Relaxed structures: ThRuSi3

Films of ThRuSi3 with (100) faces were cut to different thicknesses. Each has the bulk's composition, and bare surfaces. The in-plane lattice was held at the bulk's, and all atoms relaxed.

ThRuSi3 (I4mm), relaxed in r2SCAN+SOC:
{"group": "I4mm", "cell": {"a": 4.225, "c": 9.905}, "sites": [["Ru", "2a", 0, 0, 0.3396], ["Si", "2a", 0, 0, 0.5767], ["Si", "4b", 0, 0.5, 0.2322], ["Th", "2a", 0, 0, 0]]}

The (100) surface of ThRuSi3 (I4mm), 4.2 Å film, relaxed in r2SCAN:
10
Lattice="9.9083 0 0 0 4.2262 0 0 0 15.1006" pbc="T T F"
Si 7.188 0 6.415
Ru 8.388 2.113 6.447
Si 2.324 0 6.548
Si 0.929 2.113 6.454
Th 4.761 2.113 6.804
Th 9.715 0 8.297
Si 5.883 0 8.647
Si 7.278 2.113 8.553
Ru 3.434 0 8.653
Si 2.234 2.113 8.686

The (100) surface of ThRuSi3 (I4mm), 4.2 Å film, relaxed in PBEsol:
10
Lattice="9.8298 0 0 0 4.1998 0 0 0 15.1006" pbc="T T F"
Si 7.111 0 6.419
Si 0.931 2.1 6.446
Ru 8.318 2.1 6.446
Si 2.33 0 6.537
Th 4.712 2.1 6.83
Th 9.627 0 8.271
Si 7.245 2.1 8.563
Ru 3.403 0 8.655
Si 5.846 0 8.655
Si 2.196 2.1 8.681

The (100) surface of ThRuSi3 (I4mm), 4.2 Å film, relaxed in r2SCAN+SOC:
10
Lattice="9.9052 0 0 0 4.2246 0 0 0 15.1006" pbc="T T F"
Si 7.181 0 6.417
Si 0.927 2.112 6.449
Ru 8.381 2.112 6.444
Si 2.329 0 6.546
Th 4.764 2.112 6.808
Th 9.716 0 8.293
Si 7.282 2.112 8.554
Ru 3.428 0 8.657
Si 5.88 0 8.652
Si 2.229 2.112 8.683

The (100) surface of ThRuSi3 (I4mm), 6.3 Å film, relaxed in r2SCAN:
15
Lattice="9.9083 0 0 0 4.2262 0 0 0 17.2013" pbc="T T F"
Si 2.308 0 6.423
Si 0.842 2.113 6.431
Si 7.245 0 6.526
Ru 8.325 2.113 6.557
Th 4.877 2.113 6.686
Ru 3.355 0 8.601
Si 5.734 0 8.601
Th 9.876 0 8.601
Si 2.249 2.113 8.601
Si 7.317 2.113 8.601
Th 4.877 2.113 10.515
Ru 8.325 2.113 10.644
Si 7.245 0 10.675
Si 2.308 0 10.779
Si 0.842 2.113 10.77

The (100) surface of ThRuSi3 (I4mm), 6.3 Å film, relaxed in PBEsol:
15
Lattice="9.8298 0 0 0 4.1998 0 0 0 17.2013" pbc="T T F"
Si 2.3 0 6.43
Si 0.847 2.1 6.442
Si 7.183 0 6.534
Ru 8.27 2.1 6.56
Th 4.815 2.1 6.705
Ru 3.336 0 8.601
Si 5.702 0 8.601
Th 9.779 0 8.601
Si 2.224 2.1 8.601
Si 7.251 2.1 8.601
Th 4.815 2.1 10.496
Ru 8.27 2.1 10.641
Si 7.183 0 10.667
Si 2.3 0 10.771
Si 0.847 2.1 10.759

The (100) surface of ThRuSi3 (I4mm), 6.3 Å film, relaxed in r2SCAN+SOC:
15
Lattice="9.9052 0 0 0 4.2246 0 0 0 17.2013" pbc="T T F"
Si 2.308 0 6.424
Si 0.84 2.112 6.432
Si 7.24 0 6.522
Ru 8.321 2.112 6.556
Th 4.878 2.112 6.685
Ru 3.355 0 8.601
Si 5.733 0 8.601
Th 9.873 0 8.601
Si 2.249 2.112 8.601
Si 7.316 2.112 8.601
Th 4.878 2.112 10.516
Ru 8.321 2.112 10.645
Si 7.24 0 10.68
Si 2.308 0 10.777
Si 0.84 2.112 10.769

The (100) surface of ThRuSi3 (I4mm), 8.4 Å film, relaxed in r2SCAN:
20
Lattice="9.9083 0 0 0 4.2262 0 0 0 19.3019" pbc="T T F"
Si 0.867 2.113 6.422
Si 2.29 0 6.466
Si 7.23 0 6.5
Ru 8.345 2.113 6.556
Th 4.896 2.113 6.715
Th 9.859 0 8.518
Ru 3.367 0 8.63
Si 5.717 0 8.631
Si 2.283 2.113 8.604
Si 7.28 2.113 8.583
Si 2.326 0 10.719
Si 7.238 0 10.698
Si 0.763 2.113 10.671
Ru 8.321 2.113 10.672
Th 4.905 2.113 10.784
Th 9.85 0 12.587
Ru 3.391 0 12.746
Si 2.276 2.113 12.801
Si 7.244 2.113 12.836
Si 5.821 0 12.88

The (100) surface of ThRuSi3 (I4mm), 8.4 Å film, relaxed in PBEsol:
20
Lattice="9.8298 0 0 0 4.1998 0 0 0 19.3019" pbc="T T F"
Si 0.874 2.1 6.429
Si 2.293 0 6.465
Si 7.166 0 6.52
Ru 8.291 2.1 6.563
Th 4.821 2.1 6.742
Th 9.768 0 8.523
Ru 3.347 0 8.63
Si 5.685 0 8.643
Si 2.256 2.1 8.608
Si 7.219 2.1 8.587
Si 2.305 0 10.715
Si 7.171 0 10.694
Si 0.77 2.1 10.659
Ru 8.262 2.1 10.672
Th 4.853 2.1 10.779
Th 9.736 0 12.56
Ru 3.376 0 12.739
Si 2.251 2.1 12.782
Si 7.208 2.1 12.837
Si 5.789 0 12.873

The (100) surface of ThRuSi3 (I4mm), 8.4 Å film, relaxed in r2SCAN+SOC:
20
Lattice="9.9052 0 0 0 4.2246 0 0 0 19.3019" pbc="T T F"
Si 0.863 2.112 6.422
Si 2.291 0 6.467
Si 7.226 0 6.499
Ru 8.34 2.112 6.554
Th 4.896 2.112 6.717
Th 9.856 0 8.518
Ru 3.367 0 8.631
Si 5.716 0 8.633
Si 2.284 2.112 8.601
Si 7.279 2.112 8.583
Si 2.326 0 10.719
Si 7.236 0 10.701
Si 0.763 2.112 10.669
Ru 8.319 2.112 10.671
Th 4.903 2.112 10.784
Th 9.849 0 12.585
Ru 3.388 0 12.747
Si 2.273 2.112 12.802
Si 7.243 2.112 12.835
Si 5.816 0 12.88
